Relaxed structures: ZrV2

Biaxial strain was applied to ZrV2 in the (110) plane. Positive strain is tensile. The atoms and the rest of the lattice relaxed, so that the only stress is the imposed one.

ZrV2 (Fd-3m), relaxed in SCAN (VASP):
{"group": "Fd-3m", "origin": 2, "cell": {"a": 7.311}, "sites": [["V", "16c", 0, 0, 0], ["Zr", "8b", 0.125, 0.125, 0.625]]}

ZrV2 (Fd-3m), -1% biaxial strain in the (110) plane, relaxed in PBEsol (Quantum ESPRESSO):
{"group": "Imma", "cell": {"a": 5.078, "b": 5.217, "c": 7.181}, "sites": [["V", "4b", 0, 0, 0.5], ["V", "4c", 0.25, 0.25, 0.25], ["Zr", "4e", 0, 0.25, 0.8755]]}

ZrV2 (Fd-3m), -1% biaxial strain in the (110) plane, relaxed in SCAN (VASP):
{"group": "Imma", "cell": {"a": 5.118, "b": 5.256, "c": 7.238}, "sites": [["V", "4b", 0, 0, 0.5], ["V", "4c", 0.25, 0.25, 0.25], ["Zr", "4e", 0, 0.25, 0.8755]]}

ZrV2 (Fd-3m), -0.5% biaxial strain in the (110) plane, relaxed in PBEsol (Quantum ESPRESSO):
{"group": "Imma", "cell": {"a": 5.104, "b": 5.172, "c": 7.218}, "sites": [["V", "4b", 0, 0, 0.5], ["V", "4c", 0.25, 0.25, 0.25], ["Zr", "4e", 0, 0.25, 0.8752]]}

ZrV2 (Fd-3m), -0.5% biaxial strain in the (110) plane, relaxed in SCAN (VASP):
{"group": "Imma", "cell": {"a": 5.144, "b": 5.21, "c": 7.274}, "sites": [["V", "4b", 0, 0, 0.5], ["V", "4c", 0.25, 0.25, 0.25], ["Zr", "4e", 0, 0.25, 0.8752]]}

ZrV2 (Fd-3m), +0.5% biaxial strain in the (110) plane, relaxed in PBEsol (Quantum ESPRESSO):
{"group": "Imma", "cell": {"a": 5.086, "b": 5.155, "c": 7.29}, "sites": [["V", "4b", 0, 0, 0.5], ["V", "4c", 0.25, 0.25, 0.25], ["Zr", "4e", 0, 0.25, 0.8753]]}

ZrV2 (Fd-3m), +0.5% biaxial strain in the (110) plane, relaxed in SCAN (VASP):
{"group": "Imma", "cell": {"a": 5.112, "b": 5.196, "c": 7.348}, "sites": [["V", "4b", 0, 0, 0.5], ["V", "4c", 0.25, 0.25, 0.25], ["Zr", "4e", 0, 0.25, 0.8753]]}

ZrV2 (Fd-3m), +1% biaxial strain in the (110) plane, relaxed in PBEsol (Quantum ESPRESSO):
{"group": "Imma", "cell": {"a": 5.044, "b": 5.181, "c": 7.326}, "sites": [["V", "4b", 0, 0, 0.5], ["V", "4c", 0.25, 0.25, 0.25], ["Zr", "4e", 0, 0.25, 0.8755]]}

ZrV2 (Fd-3m), +1% biaxial strain in the (110) plane, relaxed in SCAN (VASP):
{"group": "Imma", "cell": {"a": 5.063, "b": 5.221, "c": 7.384}, "sites": [["V", "4b", 0, 0, 0.5], ["V", "4c", 0.25, 0.25, 0.25], ["Zr", "4e", 0, 0.25, 0.8755]]}

ZrV2 (Fd-3m), +1% biaxial strain in the (110) plane, other dimensions held, relaxed in PBEsol (Quantum ESPRESSO):
{"group": "Imma", "cell": {"a": 5.129, "b": 5.181, "c": 7.326}, "sites": [["V", "4b", 0, 0, 0.5], ["V", "4c", 0.25, 0.25, 0.25], ["Zr", "4e", 0, 0.25, 0.8752]]}

ZrV2 (Fd-3m), +1% biaxial strain in the (110) plane, other dimensions held, relaxed in SCAN (VASP):
{"group": "Imma", "cell": {"a": 5.17, "b": 5.221, "c": 7.384}, "sites": [["V", "4b", 0, 0, 0.5], ["V", "4c", 0.25, 0.25, 0.25], ["Zr", "4e", 0, 0.25, 0.8752]]}
